Relaxed structures: NiAs

A uniaxial stress strained NiAs along [0001]. Positive strain is tensile. The atoms and the rest of the lattice relaxed, so that the only stress is the imposed one.

NiAs (P63/mmc), relaxed in optB88-vdW (SIESTA):
{"group": "P6_3/mmc", "cell": {"a": 3.668, "c": 5.101}, "sites": [["As", "2c", "1/3", "2/3", 0.25], ["Ni", "2a", 0, 0, 0]]}

NiAs (P63/mmc), -1.5% uniaxial strain along [0001], relaxed in PBEsol (our DFT code):
{"group": "P6_3/mmc", "cell": {"a": 3.617, "c": 4.867}, "sites": [["As", "2c", "1/3", "2/3", 0.25], ["Ni", "2a", 0, 0, 0]]}

NiAs (P63/mmc), -1.5% uniaxial strain along [0001], relaxed in optB88-vdW (SIESTA):
{"group": "P6_3/mmc", "cell": {"a": 3.688, "c": 5.024}, "sites": [["As", "2c", "1/3", "2/3", 0.25], ["Ni", "2a", 0, 0, 0]]}

NiAs (P63/mmc), -0.75% uniaxial strain along [0001], relaxed in PBEsol (our DFT code):
{"group": "P6_3/mmc", "cell": {"a": 3.608, "c": 4.904}, "sites": [["As", "2c", "1/3", "2/3", 0.25], ["Ni", "2a", 0, 0, 0]]}

NiAs (P63/mmc), -0.75% uniaxial strain along [0001], relaxed in optB88-vdW (SIESTA):
{"group": "P6_3/mmc", "cell": {"a": 3.678, "c": 5.062}, "sites": [["As", "2c", "1/3", "2/3", 0.25], ["Ni", "2a", 0, 0, 0]]}

NiAs (P63/mmc), +0.75% uniaxial strain along [0001], relaxed in PBEsol (our DFT code):
{"group": "P6_3/mmc", "cell": {"a": 3.591, "c": 4.979}, "sites": [["As", "2c", "1/3", "2/3", 0.25], ["Ni", "2a", 0, 0, 0]]}

NiAs (P63/mmc), +0.75% uniaxial strain along [0001], relaxed in optB88-vdW (SIESTA):
{"group": "P6_3/mmc", "cell": {"a": 3.659, "c": 5.139}, "sites": [["As", "2c", "1/3", "2/3", 0.25], ["Ni", "2a", 0, 0, 0]]}

NiAs (P63/mmc), +1.5% uniaxial strain along [0001], relaxed in PBEsol (our DFT code):
{"group": "P6_3/mmc", "cell": {"a": 3.582, "c": 5.016}, "sites": [["As", "2c", "1/3", "2/3", 0.25], ["Ni", "2a", 0, 0, 0]]}

NiAs (P63/mmc), +1.5% uniaxial strain along [0001], relaxed in optB88-vdW (SIESTA):
{"group": "P6_3/mmc", "cell": {"a": 3.651, "c": 5.177}, "sites": [["As", "2c", "1/3", "2/3", 0.25], ["Ni", "2a", 0, 0, 0]]}

NiAs (P63/mmc), +1.5% uniaxial strain along [0001], other dimensions held, relaxed in PBEsol (our DFT code):
{"group": "P6_3/mmc", "cell": {"a": 3.599, "c": 5.016}, "sites": [["As", "2c", "1/3", "2/3", 0.25], ["Ni", "2a", 0, 0, 0]]}

NiAs (P63/mmc), +1.5% uniaxial strain along [0001], other dimensions held, relaxed in optB88-vdW (SIESTA):
{"group": "P6_3/mmc", "cell": {"a": 3.668, "c": 5.177}, "sites": [["As", "2c", "1/3", "2/3", 0.25], ["Ni", "2a", 0, 0, 0]]}
